Computed properties of LiMgBi (P4/nmm)

This crystal was modelled from LiMgSb (P4/nmm; itself made from MgAgSb by substitution) by replacing Sb by Bi.

We optimised the atoms and lattice with plane-wave PBEsol in our DFT code, keeping the symmetry. For comparison we relaxed it with the machine-learned potential PET-OMat-S, r2SCAN (our DFT code) and PBE+D3(BJ) (VASP).

Computing times, on virtual CPUs of a shared Intel Xeon (Granite Rapids) server
Method | k-points | One run
PBEsol (our DFT code) | 9×9×5 | 27 s on 1 CPU
PBE+D3(BJ) (VASP) | 9×9×5 | not given
r2SCAN (our DFT code) | 9×9×5 | 22 s on 1 CPU
HSE06+D3(BJ) (VASP) | 5×5×3 | not given
PET-OMat-S | n/a | under 1 s on 1 CPU
One run is the wall time to compute the 6-atom cell from scratch, at fixed geometry with those k-points, plus any analysis of its bands, orbitals and charges, which differs between methods.

The density of states is a broadened average over interpolated bands, and can be 20% or more from the value at the Fermi level itself.

Property | PBEsol | PET-OMat-S | r2SCAN | PBE+D3(BJ)
Formation energy (eV/atom) | −0.402 | −0.352 | −0.451 | −0.413
Volume per atom (Å³) | 22.74 | 23.49 | 23.10 | 21.97
Bulk modulus (GPa) | 37 | 36 | 37 | n/a
Density of states at E_F (states/eV per atom) | 0.21 | n/a | 0.16 | 0.20
Shear modulus (GPa) | 20 | 17 | 24 | n/a
Highest phonon at Γ (cm⁻¹) | 331 | 318 | 332 | n/a

It has no band gap in PBEsol, and the states at the Fermi level are mainly Bi p. Local-orbital PBE in the program CP2K has no result, as its relaxation didn't settle in 14 steps.

At 0 K, PBEsol finds no imaginary vibration at the zone centre.

The crystal is tetragonal (P4/nmm). Its primitive cell in POSCAR format:
LiMgBi
1.0
4.3219 0 0
0 4.3219 0
0 0 7.304
Li Mg Bi
2 2 2
Direct
0 0 0
0.5 0.5 0
0 0.5 0.6583
0.5 0 0.3417
0 0.5 0.2578
0.5 0 0.7422